Relaxed structures: Sc4Sb3Se

In Sc4Sb3Se, one Se atom in 4 was replaced by S or Te. All runs used one cell of 32 atoms, in which the atoms and the lattice relaxed.

Sc4Sb3Se (Pmm2), relaxed in HSE06:
{"group": "Pmm2", "cell": {"a": 4.079, "b": 6.796, "c": 7.089}, "sites": [["Sb", "1a", 0, 0, 0.3264], ["Sb", "1b", 0, 0.5, 0.6618], ["Sb", "1c", 0.5, 0, 0.8277], ["Sc", "2g", 0, 0.2531, 0.9985], ["Sc", "2h", 0.5, 0.2518, 0.489], ["Se", "1d", 0.5, 0.5, 0.1614]]}

S substituting for Se in Sc4Sb3Se (Pmm2), 1 in 4, relaxed in r2SCAN:
{"group": "Fmm2", "cell": {"a": 13.621, "b": 16.308, "c": 14.17}, "sites": [["S", "4a", 0, 0, 0.5445], ["Sb", "8b", 0.25, 0.25, 0.2101], ["Sb", "8c", 0, 0.1245, 0.2945], ["Sb", "8c", 0, 0.1249, 0.7934], ["Sb", "8d", 0.2487, 0, 0.2124], ["Sb", "16e", 0.2498, 0.1252, 0.9616], ["Sc", "8d", 0.122, 0, 0.3853], ["Sc", "8d", 0.124, 0, 0.8805], ["Sc", "16e", 0.1221, 0.122, 0.6242], ["Sc", "16e", 0.1232, 0.1253, 0.1258], ["Sc", "16e", 0.1239, 0.2499, 0.38], ["Se", "4a", 0, 0, 0.0443], ["Se", "8c", 0, 0.2492, 0.544]]}

S substituting for Se in Sc4Sb3Se (Pmm2), 1 in 4, relaxed in PBEsol:
{"group": "Fmm2", "cell": {"a": 13.499, "b": 16.062, "c": 13.972}, "sites": [["S", "4a", 0, 0, 0.545], ["Sb", "8b", 0.25, 0.25, 0.2104], ["Sb", "8c", 0, 0.1242, 0.294], ["Sb", "8c", 0, 0.125, 0.793], ["Sb", "8d", 0.2481, 0, 0.2133], ["Sb", "16e", 0.2497, 0.1253, 0.9611], ["Sc", "8d", 0.1213, 0, 0.3868], ["Sc", "8d", 0.1234, 0, 0.8811], ["Sc", "16e", 0.1215, 0.1215, 0.6234], ["Sc", "16e", 0.1225, 0.1255, 0.1249], ["Sc", "16e", 0.1233, 0.2498, 0.3806], ["Se", "4a", 0, 0, 0.0445], ["Se", "8c", 0, 0.249, 0.5443]]}

S substituting for Se in Sc4Sb3Se (Pmm2), 1 in 4, relaxed in HSE06:
{"group": "Fmm2", "cell": {"a": 13.575, "b": 16.272, "c": 14.141}, "sites": [["S", "4a", 0, 0, 0.5445], ["Sb", "8b", 0.25, 0.25, 0.21], ["Sb", "8c", 0, 0.1244, 0.2946], ["Sb", "8c", 0, 0.1249, 0.7935], ["Sb", "8d", 0.2485, 0, 0.2124], ["Sb", "16e", 0.2498, 0.1252, 0.9618], ["Sc", "8d", 0.1222, 0, 0.3854], ["Sc", "8d", 0.1242, 0, 0.8803], ["Sc", "16e", 0.1223, 0.1219, 0.6243], ["Sc", "16e", 0.1234, 0.1254, 0.1259], ["Sc", "16e", 0.1241, 0.2499, 0.3798], ["Se", "4a", 0, 0, 0.0442], ["Se", "8c", 0, 0.2491, 0.5439]]}

Te substituting for Se in Sc4Sb3Se (Pmm2), 1 in 4, relaxed in r2SCAN:
{"group": "Fmm2", "cell": {"a": 13.665, "b": 16.44, "c": 14.272}, "sites": [["Sb", "8b", 0.25, 0.25, 0.2134], ["Sb", "8c", 0, 0.1251, 0.7951], ["Sb", "8c", 0, 0.1259, 0.2932], ["Sb", "8d", 0.2472, 0, 0.7089], ["Sb", "16e", 0.2495, 0.1247, 0.4618], ["Sc", "8d", 0.1238, 0, 0.8811], ["Sc", "8d", 0.1267, 0, 0.3731], ["Sc", "16e", 0.1235, 0.1244, 0.1255], ["Sc", "16e", 0.1238, 0.2497, 0.8818], ["Sc", "16e", 0.1248, 0.13, 0.6279], ["Se", "4a", 0, 0, 0.0445], ["Se", "8c", 0, 0.2484, 0.045], ["Te", "4a", 0, 0, 0.5436]]}

Te substituting for Se in Sc4Sb3Se (Pmm2), 1 in 4, relaxed in PBEsol:
{"group": "Fmm2", "cell": {"a": 13.535, "b": 16.2, "c": 14.073}, "sites": [["Sb", "8b", 0.25, 0.25, 0.2144], ["Sb", "8c", 0, 0.1249, 0.7948], ["Sb", "8c", 0, 0.1263, 0.293], ["Sb", "8d", 0.2463, 0, 0.7088], ["Sb", "16e", 0.2492, 0.1244, 0.4614], ["Sc", "8d", 0.1233, 0, 0.882], ["Sc", "8d", 0.1263, 0, 0.3729], ["Sc", "16e", 0.1232, 0.1242, 0.1249], ["Sc", "16e", 0.1233, 0.2495, 0.8828], ["Sc", "16e", 0.1241, 0.1306, 0.6272], ["Se", "4a", 0, 0, 0.0449], ["Se", "8c", 0, 0.2481, 0.0452], ["Te", "4a", 0, 0, 0.5435]]}

Te substituting for Se in Sc4Sb3Se (Pmm2), 1 in 4, relaxed in HSE06:
{"group": "Fmm2", "cell": {"a": 13.617, "b": 16.4, "c": 14.242}, "sites": [["Sb", "8b", 0.25, 0.25, 0.2134], ["Sb", "8c", 0, 0.1252, 0.7952], ["Sb", "8c", 0, 0.126, 0.2932], ["Sb", "8d", 0.247, 0, 0.7088], ["Sb", "16e", 0.2494, 0.1247, 0.4619], ["Sc", "8d", 0.124, 0, 0.8809], ["Sc", "8d", 0.1268, 0, 0.3729], ["Sc", "16e", 0.1237, 0.1244, 0.1256], ["Sc", "16e", 0.124, 0.2497, 0.8818], ["Sc", "16e", 0.1249, 0.13, 0.6279], ["Se", "4a", 0, 0, 0.0445], ["Se", "8c", 0, 0.2484, 0.0449], ["Te", "4a", 0, 0, 0.5434]]}
